Relaxed structures: Ba2PdZn4Ge3

In Ba2PdZn4Ge3, one Zn atom in 12 (site 1 of 3) was replaced by Ga or In. All runs used one cell of 30 atoms, in which the atoms and the lattice relaxed.

Ba2PdZn4Ge3 (C222), relaxed in PBEsol:
{"group": "C222", "cell": {"a": 6.258, "b": 6.302, "c": 10.437}, "sites": [["Ba", "4k", 0.25, 0.25, 0.7518], ["Ge", "2b", 0, 0.5, 0], ["Ge", "4k", 0.25, 0.25, 0.3684], ["Pd", "2a", 0, 0, 0], ["Zn", "2c", 0, 0.5, 0.5], ["Zn", "2d", 0, 0, 0.5], ["Zn", "4k", 0.25, 0.25, 0.1223]]}

Ga substituting for Zn (site 1 of 3) in Ba2PdZn4Ge3 (C222), 1 in 12, relaxed in PBEsol:
{"group": "C222", "cell": {"a": 6.301, "b": 18.98, "c": 10.371}, "sites": [["Ba", "4k", 0.25, 0.25, 0.7536], ["Ba", "8l", 0.2495, 0.4166, 0.2483], ["Ga", "2d", 0, 0, 0.5], ["Ge", "2a", 0, 0, 0], ["Ge", "4g", 0, 0.3346, 0], ["Ge", "4k", 0.25, 0.25, 0.3666], ["Ge", "8l", 0.2489, 0.4156, 0.6309], ["Pd", "2b", 0, 0.5, 0], ["Pd", "4g", 0, 0.1659, 0], ["Zn", "2c", 0, 0.5, 0.5], ["Zn", "4h", 0, 0.1688, 0.5], ["Zn", "4h", 0, 0.3316, 0.5], ["Zn", "4k", 0.25, 0.25, 0.1192], ["Zn", "8l", 0.2492, 0.0827, 0.8782]]}

In substituting for Zn (site 1 of 3) in Ba2PdZn4Ge3 (C222), 1 in 12, relaxed in PBEsol:
{"group": "C222", "cell": {"a": 6.325, "b": 19.039, "c": 10.443}, "sites": [["Ba", "4k", 0.25, 0.25, 0.7524], ["Ba", "8l", 0.2491, 0.416, 0.2429], ["Ge", "2a", 0, 0, 0], ["Ge", "4g", 0, 0.3308, 0], ["Ge", "4k", 0.25, 0.25, 0.3686], ["Ge", "8l", 0.2398, 0.4131, 0.6372], ["In", "2d", 0, 0, 0.5], ["Pd", "2b", 0, 0.5, 0], ["Pd", "4g", 0, 0.1691, 0], ["Zn", "2c", 0, 0.5, 0.5], ["Zn", "4h", 0, 0.168, 0.5], ["Zn", "4h", 0, 0.3317, 0.5], ["Zn", "4k", 0.25, 0.25, 0.1243], ["Zn", "8l", 0.2494, 0.0842, 0.8832]]}
